CaPr2Sc2O7 (I4/mmm)

CaPr2Sc2O7 was derived from SrPr2Sc2O7 (I4/mmm) by replacing Sr by Ca.

How was it computed?
VASP relaxed the cell in PBEsol, with PBE PAW potentials (O, Ca_sv, Sc_sv, Pr), a 520 eV cutoff, Gaussian smearing of 0.1 eV. A copy was also relaxed with the machine-learned potential MACE-MPA-0.

Computing times, on virtual CPUs of a shared AMD EPYC server
Method | k-points | One run
PBEsol (VASP) | 8×8×8 | 5.6 min on 16 CPUs
r2SCAN (VASP) | 8×8×8 | 14 min on 12 CPUs
MACE-MPA-0 | n/a | under 1 s on 1 CPU
One run is the wall time to compute the 12-atom cell from scratch, at fixed geometry with those k-points, plus any analysis of its bands, orbitals and charges, which differs between methods.

A machine-learned potential finds that this structure, once disturbed, distorts and gains at least 87 meV per atom. PBEsol often misses the gap of magnetic compounds like this one. PBEsol: Without U the 4f levels lie too near the Fermi level. The density of states is a broadened average over interpolated bands, and can be 20% or more from the value at the Fermi level itself. The spins were started parallel, and another order may lie lower.

Where are the atoms?
Tetragonal, I4/mmm (No. 139), with a = 3.994 Å, c = 20.357 Å
O 2b (0, 0, 1/2), 4e (0, 0, 0.2903), 8g (0, 1/2, 0.1095)
Sc 4e (0, 0, 0.4012)
Ca 2a (0, 0, 0)
Pr 4e (0, 0, 0.1835)

What does the calculation predict?
Method | Formation energy (eV/atom) | Spin moment per atom (μB) | Volume per atom (Å³) | Density of states within 0.4 eV of E_F (states/eV per atom)
PBEsol | −3.330 | 0.33 | 13.53 | 0.94
MACE-MPA-0 | −3.394 | n/a | 14.16 | n/a

It has no band gap in PBEsol, and the states at the Fermi level are mainly Pr f.

What is known of its stability?
At 0 K, MACE-MPA-0 finds it unstable, with imaginary vibration at the zone centre (down to 153i cm⁻¹).